Relaxed structures: YN

In YN, every N atom was replaced by P, As or Sb. Each began in the structure of YN, and the atoms and the lattice relaxed within its symmetry.

YN (Fm-3m), relaxed in MS2 (GPAW):
{"group": "Fm-3m", "cell": {"a": 4.88}, "sites": [["N", "4b", 0, 0, 0.5], ["Y", "4a", 0, 0, 0]]}

YP (Fm-3m), relaxed in HSE06 (VASP):
{"group": "Fm-3m", "cell": {"a": 5.662}, "sites": [["P", "4b", 0, 0, 0.5], ["Y", "4a", 0, 0, 0]]}

YAs (Fm-3m), relaxed in MS2 (GPAW):
{"group": "Fm-3m", "cell": {"a": 5.802}, "sites": [["As", "4b", 0, 0, 0.5], ["Y", "4a", 0, 0, 0]]}

YAs (Fm-3m), relaxed in HSE06 (VASP):
{"group": "Fm-3m", "cell": {"a": 5.808}, "sites": [["As", "4b", 0, 0, 0.5], ["Y", "4a", 0, 0, 0]]}

YSb (Fm-3m), relaxed in WC (Quantum ESPRESSO):
{"group": "Fm-3m", "cell": {"a": 6.12}, "sites": [["Sb", "4b", 0, 0, 0.5], ["Y", "4a", 0, 0, 0]]}

YSb (Fm-3m), relaxed in HSE06 (VASP):
{"group": "Fm-3m", "cell": {"a": 6.187}, "sites": [["Sb", "4b", 0, 0, 0.5], ["Y", "4a", 0, 0, 0]]}
